Computed properties of TaRu5 (Cmmm)

TaRu5 was modelled from TaNi5 (Cmmm) by replacing Ni by Ru.

Method
The geometry is from r2SCAN (our DFT code, 500 eV cutoff) under symmetry constraints. Values from the hybrid HSE06 (our DFT code), PBEsol (our DFT code) and the machine-learned potential PET-OMat-S follow a separate relaxation.

Computing times, on virtual CPUs of a shared AMD EPYC server
Method | k-points | One run
r2SCAN (our DFT code) | 11×11×11 | 1.7 min on 1 CPU
PBEsol (our DFT code) | 11×11×11 | 62 s on 1 CPU
r2SCAN+rVV10 (our DFT code) | 11×11×11 | 62 s on 1 CPU
MS-B86bl (VASP) | 11×11×11 | not given
HSE12s (our DFT code) | 9×9×9 | 93 s on 8 CPUs
HSE06 (our DFT code) | 9×9×9 | 39 s on 8 CPUs
PET-OMat-S | n/a | under 1 s on 1 CPU
One run is the wall time to compute the 6-atom cell from scratch, at fixed geometry with those k-points, plus any analysis of its bands, orbitals and charges, which differs between methods.

HSE06 tends to make a metal's bands too wide and its moments too large, so a GGA is often nearer to measurement. The density of states is a broadened average over interpolated bands, and can be 20% or more from the value at the Fermi level itself.

Structure
The crystal is orthorhombic (Cmmm). Its primitive cell in JSON:
{"lattice_angstrom": [[-1.912, 5.8775, 0.0], [-1.912, -5.8775, 0.0], [0.0, 0.0, 3.8068]], "species": ["Ru", "Ru", "Ru", "Ru", "Ru", "Ta"], "fractional": [[0.5, 0.5, 0.5], [0.6748, 0.3252, 0.0], [0.3252, 0.6748, 0.0], [0.827, 0.173, 0.5], [0.173, 0.827, 0.5], [0.0, 0.0, 0.0]]}

Stability
At 0 K, r2SCAN finds no imaginary vibration at the zone centre.

Properties
Formation energy (eV/atom): r2SCAN gives −0.097, HSE06 gives −0.136, PBEsol gives −0.077, PET-OMat-S gives −0.070
Volume per atom (Å³): r2SCAN gives 14.26, HSE06 gives 14.05, PBEsol gives 14.06, PET-OMat-S gives 14.54
Bulk modulus (GPa): HSE06 gives 317, PBEsol gives 311, PET-OMat-S gives 265
Density of states at E_F (states/eV per atom): r2SCAN gives 0.94, HSE06 gives 0.70, PBEsol gives 0.99
Shear modulus (GPa): HSE06 gives 154, PBEsol gives 148, PET-OMat-S gives 118
Debye temperature from elasticity (K): HSE06 gives 464, PBEsol gives 456, PET-OMat-S gives 410

It has no band gap in r2SCAN, and the states at the Fermi level are mainly Ru d. It has none in HSE12s or HSE06 either.